Relaxed structures: VSnS4

One point defect at a time was put into VSnS4: S vacancy (next to 1 S and 1 V); V vacancy; S-on-V antisite. The perfect cell has 24 atoms. Its lattice was held, and the atoms relaxed.

A neutral S vacancy (next to 1 S and 1 V) in VSnS4 (P21/c), 24-atom cell, spin-polarized, relaxed in PBEsol:
23
Lattice="5.7033 0 -6.0598 5.8547 -6.1821 0.1488 -5.8547 -6.1821 -0.1488" pbc="T T T"
V 8.556 -9.316 -5.963
S 4.965 -9.841 -5.623
S 4.929 -3.587 -5.551
Sn 6.448 -6.022 -5.392
S 3.057 -7.272 -5.07
S 8.716 -7.264 -4.741
S 2.145 -10.377 -4.108
S 2.429 -4.137 -4.063
S 0.611 -6.643 -3.684
Sn 5.772 -9.034 -3.066
V 2.924 -6.17 -3.089
V -2.84 -6.174 -3.009
Sn 5.723 -3.134 -2.958
S 5.218 -5.799 -2.862
S -0.711 -5.47 -2.517
S 3.433 -8.305 -1.914
S 3.328 -2.043 -1.93
S -3.564 -5.302 -1.023
S 2.586 -5.186 -1.041
S 0.709 -2.618 -0.626
S 0.697 -8.659 -0.538
Sn 5.567 -6.227 -0.219
V -2.932 -9.248 -0.083

A neutral S vacancy (next to 1 S and 1 V) in VSnS4 (P21/c), 24-atom cell, spin-polarized, relaxed in r2SCAN (doubtful):
23
Lattice="5.6942 0 -6.1091 5.9253 -6.2968 0.2253 -5.9253 -6.2968 -0.2253" pbc="T T T"
V 2.763 -9.371 -6.206
S 5.015 -10.019 -5.711
S 4.984 -3.524 -5.529
Sn 6.432 -6.089 -5.397
S 3.15 -7.446 -5.066
S 8.551 -7.449 -4.688
S 2.034 -10.563 -4.176
S 2.302 -4.271 -4.153
S 0.548 -6.857 -3.733
Sn 5.908 -9.405 -3.083
V -2.963 -6.342 -3.109
V 2.9 -6.303 -3.066
Sn 5.783 -3.128 -2.953
S 5.198 -5.645 -2.738
S -0.752 -5.627 -2.627
S 3.551 -2.163 -1.987
S 3.51 -8.416 -1.862
S -3.645 -5.441 -1.112
S 2.498 -5.254 -0.987
S 0.673 -8.878 -0.683
S 0.719 -2.604 -0.611
Sn 5.656 -6.282 -0.215
V 2.879 -9.496 0.091

A neutral V vacancy in VSnS4 (P21/c), 24-atom cell, spin-polarized, relaxed in PBEsol:
23
Lattice="5.7033 0 -6.0598 5.8547 -6.1821 0.1488 -5.8547 -6.1821 -0.1488" pbc="T T T"
S 5.039 -9.764 -5.615
S 4.855 -3.617 -5.446
S 3.284 -7.121 -5.212
S 9.267 -6.957 -4.913
S 2.351 -10.142 -3.997
S 2.377 -4.136 -3.863
S 0.673 -6.745 -3.645
S 6.553 -6.709 -3.527
Sn -0.076 -3.091 -3.104
V 2.852 -6.182 -3.03
Sn 5.779 -3.091 -2.955
V 2.852 0 -3.03
S -0.849 -5.655 -2.533
S 5.03 -5.619 -2.415
S 3.326 -8.228 -2.197
S 3.353 -2.222 -2.063
S -3.564 -5.407 -1.147
S 2.42 -5.243 -0.848
S 0.848 -8.747 -0.614
S 0.664 -2.601 -0.445
Sn 0 -6.182 0
Sn 0 0 0
V 2.927 -3.091 0.074

A neutral V vacancy in VSnS4 (P21/c), 24-atom cell, spin-polarized, relaxed in r2SCAN (doubtful):
23
Lattice="5.6942 0 -6.1091 5.9253 -6.2968 0.2253 -5.9253 -6.2968 -0.2253" pbc="T T T"
S 5.057 -10.02 -5.684
S 4.914 -3.634 -5.441
S 3.31 -7.276 -5.249
S 9.386 -7.008 -4.944
S 2.235 -10.299 -3.996
S 2.315 -4.244 -3.944
S 0.574 -6.892 -3.717
S 6.514 -6.807 -3.502
Sn -0.116 -3.148 -3.167
V 2.847 -6.297 -3.055
V 2.847 0 -3.055
Sn 5.81 -3.148 -2.942
S -0.82 -5.786 -2.607
S 5.12 -5.701 -2.392
S 3.379 -8.35 -2.166
S 3.459 -2.295 -2.113
S -3.692 -5.586 -1.165
S 2.384 -5.318 -0.86
S 0.78 -8.959 -0.668
S 0.637 -2.574 -0.425
Sn 0 -6.297 0
Sn 0 0 0
V 2.963 -3.148 0.113

A neutral S-on-V antisite in VSnS4 (P21/c), 24-atom cell, spin-polarized, relaxed in PBEsol:
24
Lattice="5.7033 0 -6.0598 5.8547 -6.1821 0.1488 -5.8547 -6.1821 -0.1488" pbc="T T T"
V 2.845 -9.258 -6.078
Sn 11.189 -6.209 -5.663
S 4.858 -9.932 -5.463
S 3.327 -7.148 -5.332
S 5.085 -3.781 -5.238
S 9.042 -7.026 -4.59
S 2.537 -4.367 -4.475
S 2.229 -9.998 -3.793
S 0.611 -6.847 -3.597
S 6.482 -6.63 -3.49
V 2.701 -6.136 -3.3
S 3.475 -8.437 -2.892
V 2.76 -12.195 -2.762
Sn -0.262 -9.324 -2.813
Sn 0.837 -3.295 -2.845
S 4.861 -5.881 -2.355
S -1.074 -5.383 -2.372
S 3.124 -2.106 -1.962
S 2.262 -5.111 -1.145
S 3.258 -8.686 -0.892
S -3.924 -5.566 -0.946
S 1.227 -8.676 -0.552
Sn 0.096 -6.239 -0.083
S 0.685 -2.502 -0.134

A neutral S-on-V antisite in VSnS4 (P21/c), 24-atom cell, spin-polarized, relaxed in r2SCAN (doubtful):
24
Lattice="5.6942 0 -6.1091 5.9253 -6.2968 0.2253 -5.9253 -6.2968 -0.2253" pbc="T T T"
V 2.838 -9.466 -6.163
Sn -0.474 -6.375 -5.897
S 4.821 -10.282 -5.548
S 3.568 -7.287 -5.39
S 5.072 -3.823 -5.29
S 9.229 -7.164 -4.561
S 2.383 -4.462 -4.541
S 2.238 -10.201 -3.799
S 0.647 -7.066 -3.724
S 6.498 -6.757 -3.577
V 2.786 -6.266 -3.453
V -3.157 -6.154 -2.994
S 3.414 -8.661 -2.837
Sn 0.897 -3.394 -2.798
Sn 5.621 -3.227 -2.66
S 4.927 -6.053 -2.426
S -1.145 -5.404 -2.276
S 3.161 -2.166 -1.964
S 2.21 -5.178 -1.159
S -4.133 -5.658 -1.07
S 3.059 -8.798 -0.859
S 1.064 -8.555 -0.566
Sn 0.07 -6.187 -0.135
S 0.671 -2.541 -0.13
